Crystal record: LiScSeTe (R3m)

This crystal was modelled from KScSeTe (R3m) by replacing K by Li.

Method
r2SCAN: meta-GGA DFT (VASP), gave the structure
HSE06: hybrid DFT (VASP), at the r2SCAN geometry

Computing times, on virtual CPUs of a shared Intel Xeon server
Method | k-points | One run
r2SCAN (VASP) | 9×9×9 | 3.5 min on 1 CPU
HSE06 (VASP) | 5×5×5 | 6.8 min on 8 CPUs
One run is the wall time to compute the 4-atom cell from scratch, at fixed geometry with those k-points, plus any analysis of its bands, orbitals and charges, which differs between methods.

Spin-orbit coupling is left out of the gap, though the crystal holds Te. A mobility here is the drift mobility that phonons alone allow, with no impurities, defects or alloy disorder; a Hall mobility can be 0.6 to 2 times that. It is from the Boltzmann equation at the r2SCAN geometry, with bands fitted to a separate HSE06 run and spin–orbit coupling added. The phonons and couplings are PBEsol's, as the program for them takes no meta-GGA. The phonons are adjusted to match the speeds of sound and zone-centre vibrations of r2SCAN (VASP), and PBEsol's permittivity is lowered by a rule tuned to measured ones. In tests with r2SCAN the mobility was 0.7 to 1.2 times the highest measured one for the purest crystals (Si, Ge, GaAs and InP). Across 33 crystals this ratio was typically 1.3, as it was with PBEsol, and between 0.8 and 5 in four cases out of five. A change of under about 10% can be numerical.

Properties
Method | Band gap (eV) | Formation energy (eV/atom) | Volume per atom (Å³) | Electron mobility at 300 K (mean over directions), in cm²/(V s)
r2SCAN | 0.86 | −1.603 | 23.26 | 54.9
HSE06 | 1.28 | n/a | n/a | n/a

In r2SCAN the gap is indirect; the valence edge is mainly Te p and Se p; the conduction edge is mainly Sc d. PBEsol in the program Quantum ESPRESSO disagrees on the band gap, giving 0.33 eV.

Stability
At 0 K, r2SCAN finds no imaginary vibration at the zone centre.

Structure
{"space_group": "R3m (No. 160, hexagonal axes)", "abc_angstrom": [4.003, 4.003, 20.12], "angles": [90, 90, 120], "sites": [["Li", "3a", 0, 0, 0.9968], ["Sc", "3a", 0, 0, 0.5131], ["Se", "3a", 0, 0, 0.2535], ["Te", "3a", 0, 0, 0.7587]]}